Relaxed structures: Ir3Rh

One point defect at a time was put into Ir3Rh: Rh vacancy; Rh-on-Ir antisite (site 1 of 2). The perfect cell has 32 atoms. Its lattice was held, and the atoms relaxed.

A neutral Rh vacancy in Ir3Rh (I4/mmm), 32-atom cell, relaxed in PBEsol (VASP):
{"group": "P4/mmm", "cell": {"a": 7.636, "c": 7.641}, "sites": [["Ir", "1b", 0, 0, 0.5], ["Ir", "1d", 0.5, 0.5, 0.5], ["Ir", "2e", 0, 0.5, 0.5], ["Ir", "4j", 0.2493, 0.2493, 0], ["Ir", "8s", 0, 0.2474, 0.248], ["Ir", "8t", 0.2499, 0.5, 0.25], ["Rh", "1c", 0.5, 0.5, 0], ["Rh", "2f", 0, 0.5, 0], ["Rh", "4k", 0.2501, 0.2501, 0.5]]}

A neutral Rh-on-Ir antisite (site 1 of 2) in Ir3Rh (I4/mmm), 32-atom cell, relaxed in PBEsol (VASP):
{"group": "P-4m2", "cell": {"a": 7.636, "c": 7.641}, "sites": [["Ir", "1a", 0, 0, 0], ["Ir", "1b", 0.5, 0.5, 0], ["Ir", "1c", 0.5, 0.5, 0.5], ["Ir", "2g", 0, 0.5, 0.4999], ["Ir", "2g", 0, 0.5, 0.9997], ["Ir", "4h", 0.2499, 0.2499, 0], ["Ir", "4i", 0.2501, 0.2501, 0.5], ["Ir", "4j", 0, 0.2503, 0.75], ["Ir", "4k", 0.2498, 0.5, 0.25], ["Rh", "1d", 0, 0, 0.5], ["Rh", "4j", 0, 0.2501, 0.2497], ["Rh", "4k", 0.2501, 0.5, 0.75]]}
